Relaxed structures: NbMoAs4

In NbMoAs4, a fraction x of the Nb atoms was replaced by Ta. Every composition used one cell of 12 atoms with 2 of these sites, and the atoms and the lattice relaxed.

NbMoAs4 (P1), relaxed in r2SCAN (VASP):
12
Lattice="-1.687 2.2423 -4.0263 6.7503 0.0025 0.0005 -1.6899 -5.5338 -4.0232" pbc="T T T"
Nb -0.001 -2.45 -6.797
Nb 3.374 -2.449 -6.797
As -1.689 -1.215 -5.167
As 1.686 -1.213 -5.166
As -0.002 -4.306 -4.819
As 3.374 -4.305 -4.819
As 0 0.98 -3.27
As 3.375 0.981 -3.27
As 1.687 -2.029 -2.833
As 5.062 -2.028 -2.833
Mo -0.001 -0.85 -1.262
Mo 3.374 -0.849 -1.261

NbMoAs4 (P1), relaxed in PBE (GPAW):
12
Lattice="-1.6801 2.2529 -4.0602 6.723 0.0014 -0.0003 -1.6817 -5.5649 -4.0603" pbc="T T T"
Nb 0 -2.464 -6.866
Nb 3.362 -2.464 -6.867
As -1.681 -1.223 -5.216
As 1.68 -1.222 -5.216
As 0 -4.318 -4.866
As 3.361 -4.317 -4.866
As 0 0.971 -3.296
As 3.361 0.972 -3.296
As 1.681 -2.044 -2.855
As 5.043 -2.044 -2.855
Mo -0.001 -0.856 -1.263
Mo 3.361 -0.855 -1.263

NbMoAs4 (started in P1), relaxed in LDA (SIESTA):
{"group": "Cm", "cell": {"a": 9.206, "b": 3.315, "c": 7.692, "beta": 119.08}, "sites": [["As", "2a", 0.0986, 0.5, 0.8955], ["As", "2a", 0.1421, 0, 0.527], ["As", "2a", 0.3522, 0.5, 0.464], ["As", "2a", 0.4062, 0, 0.1116], ["Mo", "2a", 0.1554, 0, 0.1983], ["Nb", "2a", 0.3458, 0.5, 0.8035]]}

TaNbMo2As8 (P1), relaxed in PBE (GPAW):
12
Lattice="-1.6826 2.2539 -4.0634 6.733 0.0015 -0.0002 -1.6843 -5.553 -4.0555" pbc="T T T"
Nb 0 -2.453 -6.865
Ta 3.367 -2.458 -6.868
As -1.685 -1.217 -5.215
As 1.684 -1.218 -5.215
As 0.002 -4.302 -4.861
As 3.364 -4.302 -4.863
As 0.003 0.97 -3.298
As 3.363 0.974 -3.3
As 1.684 -2.041 -2.853
As 5.049 -2.038 -2.855
Mo 0.003 -0.852 -1.264
Mo 3.362 -0.85 -1.259

TaNbMo2As8 (P1), relaxed in LDA (SIESTA):
12
Lattice="-1.6584 2.227 -4.0287 6.634 0.0004 0.0001 -1.6589 -5.4489 -4.0002" pbc="T T T"
Nb 0 -2.401 -6.79
Ta 3.316 -2.405 -6.794
As -1.663 -1.189 -5.159
As 1.662 -1.189 -5.159
As 0 -4.201 -4.792
As 3.318 -4.2 -4.796
As 0 0.95 -3.269
As 3.316 0.954 -3.27
As 1.66 -1.995 -2.825
As 4.974 -1.996 -2.827
Mo 0.001 -0.829 -1.248
Mo 3.315 -0.827 -1.243

TaMoAs4 (P1), relaxed in r2SCAN (VASP):
12
Lattice="-1.6908 2.2432 -4.0295 6.7651 0.0024 0.0006 -1.6936 -5.5044 -4.0086" pbc="T T T"
Ta -0.001 -2.43 -6.789
Ta 3.382 -2.428 -6.788
As -1.693 -1.206 -5.161
As 1.69 -1.205 -5.161
As -0.002 -4.267 -4.803
As 3.381 -4.266 -4.802
As 0 0.983 -3.272
As 3.382 0.984 -3.272
As 1.691 -2.019 -2.831
As 5.073 -2.018 -2.83
Mo -0.001 -0.841 -1.258
Mo 3.381 -0.839 -1.258

TaMoAs4 (P1), relaxed in PBE (GPAW):
12
Lattice="-1.685 2.2556 -4.0674 6.7423 0.0015 -0.0002 -1.6867 -5.541 -4.0503" pbc="T T T"
Ta 0 -2.447 -6.867
Ta 3.371 -2.447 -6.867
As -1.686 -1.212 -5.213
As 1.685 -1.211 -5.213
As 0 -4.286 -4.858
As 3.371 -4.285 -4.858
As 0 0.973 -3.302
As 3.371 0.974 -3.303
As 1.686 -2.034 -2.853
As 5.057 -2.034 -2.853
Mo -0.001 -0.847 -1.26
Mo 3.371 -0.846 -1.26

TaMoAs4 (started in P1), relaxed in LDA (SIESTA):
{"group": "Cm", "cell": {"a": 9.208, "b": 3.319, "c": 7.661, "beta": 119.2}, "sites": [["As", "2a", 0.0979, 0.5, 0.8934], ["As", "2a", 0.1422, 0, 0.528], ["As", "2a", 0.3527, 0.5, 0.4649], ["As", "2a", 0.4062, 0, 0.1118], ["Mo", "2a", 0.1552, 0, 0.1977], ["Ta", "2a", 0.3459, 0.5, 0.8042]]}
